Relaxed structures: Nb2W2CN3

The amount of Ti in Nb2W2CN3 was varied, by putting it in place of one Nb atom (site 1 of 4) in cells of 48 and 16 atoms. In each cell the atoms and the lattice relaxed.

Nb2W2CN3 (P3m1), relaxed in r2SCAN:
{"group": "P3m1", "cell": {"a": 2.923, "c": 22.879}, "sites": [["C", "1b", "1/3", "2/3", 0.2479], ["C", "1b", "1/3", "2/3", 0.3715], ["N", "1b", "1/3", "2/3", 0.1265], ["N", "1b", "1/3", "2/3", 0.5042], ["N", "1b", "1/3", "2/3", 0.6229], ["N", "1b", "1/3", "2/3", 0.7503], ["N", "1b", "1/3", "2/3", 0.8783], ["N", "1b", "1/3", "2/3", 0.9981], ["Nb", "1c", "2/3", "1/3", 0.0628], ["Nb", "1c", "2/3", "1/3", 0.436], ["Nb", "1c", "2/3", "1/3", 0.6875], ["Nb", "1c", "2/3", "1/3", 0.8135], ["W", "1c", "2/3", "1/3", 0.1882], ["W", "1c", "2/3", "1/3", 0.3114], ["W", "1c", "2/3", "1/3", 0.5625], ["W", "1c", "2/3", "1/3", 0.9383]]}

Nb2W2CN3 (P3m1), relaxed in PBEsol:
{"group": "P3m1", "cell": {"a": 2.907, "c": 22.764}, "sites": [["C", "1b", "1/3", "2/3", 0.2481], ["C", "1b", "1/3", "2/3", 0.3719], ["N", "1b", "1/3", "2/3", 0.1264], ["N", "1b", "1/3", "2/3", 0.5038], ["N", "1b", "1/3", "2/3", 0.6231], ["N", "1b", "1/3", "2/3", 0.7502], ["N", "1b", "1/3", "2/3", 0.8779], ["N", "1b", "1/3", "2/3", 0.9984], ["Nb", "1c", "2/3", "1/3", 0.0627], ["Nb", "1c", "2/3", "1/3", 0.4365], ["Nb", "1c", "2/3", "1/3", 0.6875], ["Nb", "1c", "2/3", "1/3", 0.8133], ["W", "1c", "2/3", "1/3", 0.188], ["W", "1c", "2/3", "1/3", 0.3115], ["W", "1c", "2/3", "1/3", 0.5625], ["W", "1c", "2/3", "1/3", 0.9382]]}

Nb2W2CN3 (P3m1), relaxed in r2SCAN+SOC:
{"group": "P3m1", "cell": {"a": 2.922, "c": 22.892}, "sites": [["C", "1b", "1/3", "2/3", 0.248], ["C", "1b", "1/3", "2/3", 0.3715], ["N", "1b", "1/3", "2/3", 0.1267], ["N", "1b", "1/3", "2/3", 0.5041], ["N", "1b", "1/3", "2/3", 0.6228], ["N", "1b", "1/3", "2/3", 0.7502], ["N", "1b", "1/3", "2/3", 0.8781], ["N", "1b", "1/3", "2/3", 0.9984], ["Nb", "1c", "2/3", "1/3", 0.063], ["Nb", "1c", "2/3", "1/3", 0.436], ["Nb", "1c", "2/3", "1/3", 0.6874], ["Nb", "1c", "2/3", "1/3", 0.8134], ["W", "1c", "2/3", "1/3", 0.1883], ["W", "1c", "2/3", "1/3", 0.3114], ["W", "1c", "2/3", "1/3", 0.5624], ["W", "1c", "2/3", "1/3", 0.9383]]}

Nb2W2CN3 (P3m1), relaxed in HSE06:
{"group": "P3m1", "cell": {"a": 2.909, "c": 22.739}, "sites": [["C", "1b", "1/3", "2/3", 0.2479], ["C", "1b", "1/3", "2/3", 0.3719], ["N", "1b", "1/3", "2/3", 0.1263], ["N", "1b", "1/3", "2/3", 0.5042], ["N", "1b", "1/3", "2/3", 0.6232], ["N", "1b", "1/3", "2/3", 0.7502], ["N", "1b", "1/3", "2/3", 0.8778], ["N", "1b", "1/3", "2/3", 0.9983], ["Nb", "1c", "2/3", "1/3", 0.0627], ["Nb", "1c", "2/3", "1/3", 0.4363], ["Nb", "1c", "2/3", "1/3", 0.6876], ["Nb", "1c", "2/3", "1/3", 0.8133], ["W", "1c", "2/3", "1/3", 0.188], ["W", "1c", "2/3", "1/3", 0.3115], ["W", "1c", "2/3", "1/3", 0.5626], ["W", "1c", "2/3", "1/3", 0.9381]]}

Nb2W2CN3 (P3m1), relaxed in HISS:
{"group": "P3m1", "cell": {"a": 2.899, "c": 22.68}, "sites": [["C", "1b", "1/3", "2/3", 0.2479], ["C", "1b", "1/3", "2/3", 0.3718], ["N", "1b", "1/3", "2/3", 0.1265], ["N", "1b", "1/3", "2/3", 0.5043], ["N", "1b", "1/3", "2/3", 0.6229], ["N", "1b", "1/3", "2/3", 0.7501], ["N", "1b", "1/3", "2/3", 0.8779], ["N", "1b", "1/3", "2/3", 0.9983], ["Nb", "1c", "2/3", "1/3", 0.0628], ["Nb", "1c", "2/3", "1/3", 0.4361], ["Nb", "1c", "2/3", "1/3", 0.6876], ["Nb", "1c", "2/3", "1/3", 0.8133], ["W", "1c", "2/3", "1/3", 0.1882], ["W", "1c", "2/3", "1/3", 0.3115], ["W", "1c", "2/3", "1/3", 0.5625], ["W", "1c", "2/3", "1/3", 0.9382]]}

Ti substituting for Nb (site 1 of 4) in Nb2W2CN3 (P3m1), 8.33% Ti, relaxed in r2SCAN:
{"group": "P31m", "cell": {"a": 5.055, "c": 22.842}, "sites": [["C", "3c", 0, 0.6667, 0.3712], ["C", "3c", 0, 0.6667, 0.2473], ["N", "3c", 0, 0.6666, 0.8788], ["N", "3c", 0, 0.6666, 0.7508], ["N", "3c", 0, 0.6667, 0.623], ["N", "3c", 0, 0.6667, 0.5043], ["N", "3c", 0, 0.6696, 0.126], ["N", "3c", 0, 0.6703, 0.9984], ["Nb", "1a", 0, 0, 0.4357], ["Nb", "1a", 0, 0, 0.6878], ["Nb", "1a", 0, 0, 0.814], ["Nb", "2b", "1/3", "2/3", 0.0629], ["Nb", "2b", "1/3", "2/3", 0.4357], ["Nb", "2b", "1/3", "2/3", 0.6878], ["Nb", "2b", "1/3", "2/3", 0.8139], ["Ti", "1a", 0, 0, 0.0632], ["W", "1a", 0, 0, 0.187], ["W", "1a", 0, 0, 0.3107], ["W", "1a", 0, 0, 0.5625], ["W", "1a", 0, 0, 0.9395], ["W", "2b", "1/3", "2/3", 0.1874], ["W", "2b", "1/3", "2/3", 0.3108], ["W", "2b", "1/3", "2/3", 0.5625], ["W", "2b", "1/3", "2/3", 0.939]]}

Ti substituting for Nb (site 1 of 4) in Nb2W2CN3 (P3m1), 8.33% Ti, relaxed in PBEsol:
{"group": "P31m", "cell": {"a": 5.028, "c": 22.724}, "sites": [["C", "3c", 0, 0.6667, 0.3715], ["C", "3c", 0, 0.6667, 0.2475], ["N", "3c", 0, 0.6666, 0.8785], ["N", "3c", 0, 0.6666, 0.6233], ["N", "3c", 0, 0.6667, 0.7508], ["N", "3c", 0, 0.6667, 0.5038], ["N", "3c", 0, 0.6696, 0.1257], ["N", "3c", 0, 0.6704, 0.9988], ["Nb", "1a", 0, 0, 0.4362], ["Nb", "1a", 0, 0, 0.6878], ["Nb", "1a", 0, 0, 0.8139], ["Nb", "2b", "1/3", "2/3", 0.0628], ["Nb", "2b", "1/3", "2/3", 0.4362], ["Nb", "2b", "1/3", "2/3", 0.6878], ["Nb", "2b", "1/3", "2/3", 0.8138], ["Ti", "1a", 0, 0, 0.063], ["W", "1a", 0, 0, 0.1867], ["W", "1a", 0, 0, 0.3108], ["W", "1a", 0, 0, 0.5626], ["W", "1a", 0, 0, 0.9394], ["W", "2b", "1/3", "2/3", 0.1872], ["W", "2b", "1/3", "2/3", 0.3109], ["W", "2b", "1/3", "2/3", 0.5626], ["W", "2b", "1/3", "2/3", 0.9389]]}

Ti substituting for Nb (site 1 of 4) in Nb2W2CN3 (P3m1), 8.33% Ti, relaxed in r2SCAN+SOC:
{"group": "P31m", "cell": {"a": 5.053, "c": 22.855}, "sites": [["C", "3c", 0, "2/3", 0.3711], ["C", "3c", 0, 0.6667, 0.2473], ["N", "3c", 0, 0.6666, 0.8788], ["N", "3c", 0, 0.6666, 0.7508], ["N", "3c", 0, 0.6667, 0.623], ["N", "3c", 0, 0.6667, 0.5041], ["N", "3c", 0, 0.6696, 0.1261], ["N", "3c", 0, 0.6704, 0.9987], ["Nb", "1a", 0, 0, 0.4356], ["Nb", "1a", 0, 0, 0.6877], ["Nb", "1a", 0, 0, 0.814], ["Nb", "2b", "1/3", "2/3", 0.063], ["Nb", "2b", "1/3", "2/3", 0.4356], ["Nb", "2b", "1/3", "2/3", 0.6878], ["Nb", "2b", "1/3", "2/3", 0.8139], ["Ti", "1a", 0, 0, 0.0633], ["W", "1a", 0, 0, 0.1871], ["W", "1a", 0, 0, 0.3107], ["W", "1a", 0, 0, 0.5624], ["W", "1a", 0, 0, 0.9395], ["W", "2b", "1/3", "2/3", 0.1875], ["W", "2b", "1/3", "2/3", 0.3108], ["W", "2b", "1/3", "2/3", 0.5624], ["W", "2b", "1/3", "2/3", 0.939]]}

Ti substituting for Nb (site 1 of 4) in Nb2W2CN3 (P3m1), 8.33% Ti, relaxed in HSE06:
{"group": "P31m", "cell": {"a": 5.03, "c": 22.699}, "sites": [["C", "3c", 0, 0.6667, 0.3715], ["C", "3c", 0, 0.6667, 0.2473], ["N", "3c", 0, 0.6666, 0.7508], ["N", "3c", 0, 0.6666, 0.6234], ["N", "3c", 0, 0.6667, 0.8784], ["N", "3c", 0, 0.6667, 0.5042], ["N", "3c", 0, 0.6696, 0.1256], ["N", "3c", 0, 0.6703, 0.9984], ["Nb", "1a", 0, 0, 0.4359], ["Nb", "1a", 0, 0, 0.688], ["Nb", "1a", 0, 0, 0.8139], ["Nb", "2b", "1/3", "2/3", 0.0627], ["Nb", "2b", "1/3", "2/3", 0.4359], ["Nb", "2b", "1/3", "2/3", 0.688], ["Nb", "2b", "1/3", "2/3", 0.8138], ["Ti", "1a", 0, 0, 0.0631], ["W", "1a", 0, 0, 0.1868], ["W", "1a", 0, 0, 0.3109], ["W", "1a", 0, 0, 0.5627], ["W", "1a", 0, 0, 0.9393], ["W", "2b", "1/3", "2/3", 0.1872], ["W", "2b", "1/3", "2/3", 0.3109], ["W", "2b", "1/3", "2/3", 0.5627], ["W", "2b", "1/3", "2/3", 0.9388]]}

Ti substituting for Nb (site 1 of 4) in Nb2W2CN3 (P3m1), 25% Ti, relaxed in r2SCAN:
16
Lattice="2.9101 0 0 -1.4551 2.5203 0 0 0 22.7726" pbc="T T T"
Ti 1.455 0.84 1.439
N 0 1.68 2.852
W 1.455 0.84 4.221
C 0 1.68 5.606
W 1.455 0.84 7.047
C 0 1.68 8.437
Nb 1.455 0.84 9.905
N 0 1.68 11.485
W 1.455 0.84 12.81
N 0 1.68 14.197
Nb 1.455 0.84 15.676
N 0 1.68 17.114
Nb 1.455 0.84 18.558
N 0 1.68 20.036
W 1.455 0.84 21.427
N 0 1.68 22.758

Ti substituting for Nb (site 1 of 4) in Nb2W2CN3 (P3m1), 25% Ti, relaxed in PBEsol:
16
Lattice="2.8957 0 0 -1.4478 2.5077 0 0 0 22.6361" pbc="T T T"
Ti 1.448 0.836 1.423
N 0 1.672 2.822
W 1.448 0.836 4.188
C 0 1.672 5.574
W 1.448 0.836 7.007
C 0 1.672 8.394
Nb 1.448 0.836 9.858
N 0 1.672 11.404
W 1.448 0.836 12.736
N 0 1.672 14.119
Nb 1.448 0.836 15.583
N 0 1.672 17.014
Nb 1.448 0.836 18.446
N 0 1.672 19.909
W 1.448 0.836 21.297
N 0 1.672 22.632

Ti substituting for Nb (site 1 of 4) in Nb2W2CN3 (P3m1), 25% Ti, relaxed in r2SCAN+SOC:
16
Lattice="2.9094 0 0 -1.4547 2.5196 0 0 0 22.7734" pbc="T T T"
Ti 1.455 0.84 1.439
N 0 1.68 2.852
W 1.455 0.84 4.222
C 0 1.68 5.606
W 1.455 0.84 7.046
C 0 1.68 8.435
Nb 1.455 0.84 9.905
N 0 1.68 11.482
W 1.455 0.84 12.81
N 0 1.68 14.197
Nb 1.455 0.84 15.676
N 0 1.68 17.116
Nb 1.455 0.84 18.559
N 0 1.68 20.039
W 1.455 0.84 21.429
N 0 1.68 22.761

Ti substituting for Nb (site 1 of 4) in Nb2W2CN3 (P3m1), 25% Ti, relaxed in HSE06:
16
Lattice="2.8952 0 0 -1.4476 2.5073 0 0 0 22.6468" pbc="T T T"
Ti 1.448 0.836 1.428
N 0 1.672 2.837
W 1.448 0.836 4.197
C 0 1.672 5.579
W 1.448 0.836 7.013
C 0 1.672 8.4
Nb 1.448 0.836 9.857
N 0 1.672 11.422
W 1.448 0.836 12.742
N 0 1.672 14.125
Nb 1.448 0.836 15.59
N 0 1.672 17.016
Nb 1.448 0.836 18.451
N 0 1.672 19.915
W 1.448 0.836 21.303
N 0 1.672 22.623

Ti substituting for Nb (site 1 of 4) in Nb2W2CN3 (P3m1), 25% Ti, relaxed in HISS:
16
Lattice="2.8854 0 0 -1.4427 2.4988 0 0 0 22.5839" pbc="T T T"
Ti 1.443 0.833 1.428
N 0 1.666 2.836
W 1.443 0.833 4.188
C 0 1.666 5.563
W 1.443 0.833 6.994
C 0 1.666 8.375
Nb 1.443 0.833 9.825
N 0 1.666 11.393
W 1.443 0.833 12.704
N 0 1.666 14.079
Nb 1.443 0.833 15.545
N 0 1.666 16.967
Nb 1.443 0.833 18.399
N 0 1.666 19.865
W 1.443 0.833 21.246
N 0 1.666 22.555
